Relaxed structures: Ba2ZnSn

In Ba2ZnSn, one Sn atom in 8 was replaced by Al, Ge or Sb. All runs used one cell of 32 atoms, in which the atoms and the lattice relaxed.

Al substituting for Sn in Ba2ZnSn (P21/m), 1 in 8, relaxed in r2SCAN:
32
Lattice="0 -9.6759 0 3.9106 -4.838 8.89 -10.2272 0 8.9435" pbc="T T T"
Ba 0.193 -10.885 3.681
Ba 0.183 -6.047 3.709
Ba -3.333 -8.47 5.2
Ba -3.333 -3.625 5.2
Sn -6.776 -8.484 6.389
Sn 0.285 -8.481 6.35
Sn -6.776 -3.611 6.389
Sn 0.285 -3.614 6.35
Zn 1.86 -10.885 6.887
Zn 1.885 -6.047 6.889
Zn -5.212 -1.209 6.934
Zn -5.19 -6.047 6.97
Ba -1.411 -10.885 8.377
Ba -8.457 -6.047 8.381
Ba -1.382 -6.047 8.37
Ba -8.469 -1.209 8.421
Ba 2.107 -13.298 9.426
Ba 2.107 -8.472 9.426
Ba -4.921 -8.467 9.474
Ba -4.921 -3.628 9.474
Zn -1.146 -13.299 10.898
Zn -1.146 -8.472 10.898
Zn -8.068 -8.375 10.951
Zn -8.068 -3.72 10.951
Al -6.664 -6.047 11.425
Sn -6.616 -10.885 11.474
Sn 0.44 -10.885 11.477
Sn 0.445 -6.047 11.461
Ba -2.999 -6.047 12.614
Ba -2.986 -10.885 12.658
Ba -6.49 -8.458 14.119
Ba -6.49 -3.637 14.119

Al substituting for Sn in Ba2ZnSn (P21/m), 1 in 8, relaxed in PBEsol:
32
Lattice="0 -9.6554 0 3.9192 -4.8277 8.542 -9.9985 0 8.4829" pbc="T T T"
Ba 0.175 -10.862 3.503
Ba 0.169 -6.035 3.46
Ba -3.221 -8.442 4.993
Ba -3.221 -3.627 4.993
Sn 0.333 -8.435 6.037
Sn 0.333 -3.634 6.037
Sn -6.611 -8.483 6.065
Sn -6.611 -3.586 6.065
Zn 1.894 -10.862 6.533
Zn -5.08 -6.035 6.647
Zn 1.874 -6.035 6.552
Zn -5.062 -1.207 6.576
Ba -8.263 -6.035 7.933
Ba -1.322 -10.862 7.967
Ba -1.326 -6.035 7.994
Ba -8.29 -1.207 8
Ba 2.157 -13.27 9.033
Ba 2.157 -8.455 9.033
Ba -4.761 -8.463 9.077
Ba -4.761 -3.606 9.077
Zn -1.024 -13.264 10.451
Zn -1.024 -8.461 10.451
Zn -7.865 -8.377 10.467
Zn -7.865 -3.692 10.467
Al -6.467 -6.035 10.896
Sn -6.454 -10.862 10.999
Sn 0.523 -10.862 10.993
Sn 0.541 -6.035 10.978
Ba -2.85 -6.035 12.007
Ba -2.862 -10.862 12.08
Ba -6.241 -8.42 13.515
Ba -6.241 -3.649 13.515

Ge substituting for Sn in Ba2ZnSn (P21/m), 1 in 8, relaxed in r2SCAN:
32
Lattice="0 -9.5987 0 3.91 -4.7993 8.9253 -10.1809 0 8.9576" pbc="T T T"
Ba 0.206 -10.798 3.704
Ba 0.187 -5.999 3.716
Ba -3.306 -8.408 5.227
Ba -3.306 -3.591 5.227
Sn -6.739 -8.414 6.399
Sn 0.321 -8.405 6.362
Sn -6.739 -3.584 6.399
Sn 0.321 -3.594 6.362
Zn 1.919 -10.798 6.904
Zn -5.165 -5.999 6.927
Zn 1.88 -5.999 6.943
Zn -5.151 -1.2 6.984
Ba -1.396 -10.798 8.406
Ba -8.425 -5.999 8.407
Ba -1.367 -5.999 8.389
Ba -8.406 -1.2 8.465
Ba 2.151 -13.185 9.455
Ba 2.151 -8.412 9.455
Ba -4.942 -8.327 9.535
Ba -4.942 -3.671 9.535
Zn -1.116 -13.206 10.945
Zn -1.116 -8.391 10.945
Zn -8.125 -8.304 10.967
Zn -8.125 -3.694 10.967
Sn -6.549 -10.798 11.529
Sn 0.457 -10.798 11.495
Ge -6.659 -5.999 11.468
Sn 0.468 -5.999 11.486
Ba -2.967 -10.798 12.672
Ba -2.973 -5.999 12.661
Ba -6.441 -8.323 14.098
Ba -6.441 -3.675 14.098

Ge substituting for Sn in Ba2ZnSn (P21/m), 1 in 8, relaxed in PBEsol:
32
Lattice="0 -9.5753 0 3.8951 -4.7877 8.5851 -9.9865 0 8.548" pbc="T T T"
Ba 0.201 -10.772 3.519
Ba 0.193 -5.985 3.542
Ba -3.208 -8.393 5.039
Ba -3.208 -3.576 5.039
Sn -6.615 -8.398 6.084
Sn 0.339 -8.389 6.1
Sn -6.615 -3.571 6.084
Sn 0.339 -3.58 6.1
Zn 1.906 -10.772 6.598
Zn -5.07 -5.985 6.579
Zn 1.86 -5.985 6.674
Zn -5.073 -1.197 6.653
Ba -8.257 -5.985 8.023
Ba -1.32 -5.985 8.039
Ba -1.351 -10.772 8.063
Ba -8.255 -1.197 8.08
Ba 2.181 -13.146 9.097
Ba 2.181 -8.398 9.097
Ba -4.815 -8.301 9.127
Ba -4.815 -3.668 9.127
Zn -1.024 -13.172 10.529
Zn -1.024 -8.373 10.529
Zn -7.931 -8.298 10.509
Zn -7.931 -3.671 10.509
Sn -6.392 -10.772 11.046
Ge -6.489 -5.985 10.981
Sn 0.525 -5.985 11.036
Sn 0.511 -10.772 11.061
Ba -2.888 -10.772 12.11
Ba -2.9 -5.985 12.092
Ba -6.259 -8.294 13.532
Ba -6.259 -3.676 13.532

Sb substituting for Sn in Ba2ZnSn (P21/m), 1 in 8, relaxed in r2SCAN:
32
Lattice="0 -9.6817 0 3.8963 -4.8408 8.9383 -10.2112 0 8.9997" pbc="T T T"
Ba 0.188 -6.051 3.743
Ba 0.143 -10.892 3.808
Ba -3.346 -8.462 5.224
Ba -3.346 -3.64 5.224
Sn -6.777 -8.463 6.422
Sn 0.32 -8.456 6.406
Sn -6.777 -3.64 6.422
Sn 0.32 -3.646 6.406
Zn 1.931 -10.892 6.969
Zn -5.189 -6.051 6.98
Zn 1.897 -6.051 6.953
Zn -5.165 -1.21 6.994
Ba -1.37 -10.892 8.409
Ba -1.397 -6.051 8.424
Ba -8.447 -1.21 8.401
Ba -8.437 -6.051 8.475
Ba 2.144 -13.321 9.501
Ba -4.926 -8.477 9.498
Ba 2.144 -8.462 9.501
Ba -4.926 -3.625 9.498
Zn -1.15 -13.313 10.95
Zn -8.256 -8.572 10.972
Zn -1.15 -8.471 10.95
Zn -8.256 -3.53 10.972
Sn -6.615 -10.892 11.528
Sn 0.463 -10.892 11.505
Sb -6.582 -6.051 11.544
Sn 0.447 -6.051 11.526
Ba -2.978 -10.892 12.696
Ba -2.962 -6.051 12.715
Ba -6.49 -8.477 14.195
Ba -6.49 -3.625 14.195

Sb substituting for Sn in Ba2ZnSn (P21/m), 1 in 8, relaxed in PBEsol:
32
Lattice="0 -9.6325 0 3.8663 -4.8162 8.6592 -9.9596 0 8.6432" pbc="T T T"
Ba 0.166 -10.837 3.648
Ba 0.188 -6.02 3.597
Ba -3.237 -8.423 5.056
Ba -3.237 -3.617 5.056
Sn -6.625 -8.422 6.16
Sn 0.322 -8.414 6.181
Sn -6.625 -3.619 6.16
Sn 0.322 -3.626 6.181
Zn 1.895 -10.837 6.738
Zn -5.078 -6.02 6.687
Zn 1.846 -6.02 6.747
Zn -5.054 -1.204 6.712
Ba -1.319 -10.837 8.127
Ba -8.261 -6.02 8.142
Ba -1.352 -6.02 8.143
Ba -8.255 -1.204 8.106
Ba -4.757 -8.428 9.147
Ba -4.757 -3.613 9.147
Ba 2.19 -13.254 9.187
Ba 2.19 -8.419 9.187
Zn -1.026 -13.246 10.59
Zn -7.996 -8.498 10.574
Zn -1.026 -8.427 10.59
Zn -7.996 -3.543 10.574
Sn -6.384 -10.837 11.134
Sn 0.531 -10.837 11.127
Sb -6.389 -6.02 11.128
Sn 0.518 -6.02 11.143
Ba -2.868 -10.837 12.225
Ba -2.855 -6.02 12.243
Ba -6.281 -8.422 13.701
Ba -6.281 -3.619 13.701
